Relaxed structures: Zn2SSe

One point defect at a time was put into Zn2SSe: S vacancy; Zn vacancy (next to 3 S and 1 Se). The perfect cell has 28 atoms. Its lattice was held, and the atoms relaxed.

A neutral S vacancy in Zn2SSe (R3m), 28-atom cell, relaxed in PBEsol (VASP):
27
Lattice="-1.9436 5.6107 -6.3549 -3.8872 -4.4886 -6.3549 -5.8308 1.1221 6.3549" pbc="T T T"
S -5.81 1.167 -10.341
Se -7.795 0.05 -7.303
Se -3.855 0.021 -7.195
Se -5.817 3.542 -7.042
Zn -5.831 -1.092 -6.368
Zn -3.854 -4.39 -6.323
Zn -7.741 2.264 -6.325
Zn -3.933 2.258 -6.27
S -5.84 -1.111 -4.022
S -7.77 2.174 -3.974
S -3.919 2.335 -3.953
Zn -7.664 -2.576 -3.497
Zn -4.065 4.737 -3.458
Zn -9.739 1.027 -3.283
Zn -3.931 -2.195 -3.188
Zn -5.77 1.096 -3.158
Zn -1.964 1.169 -3.248
Zn -8.225 4.232 -3.094
Se -7.734 -2.286 -0.98
Se -1.984 1.115 -0.79
Se -7.764 4.51 -0.776
Se -5.664 1.039 -0.687
Zn -7.723 -0.033 -0.035
Zn -5.794 3.334 0.024
Zn -3.703 0.098 0.734
S -7.828 0.016 2.331
S -5.784 3.271 2.356
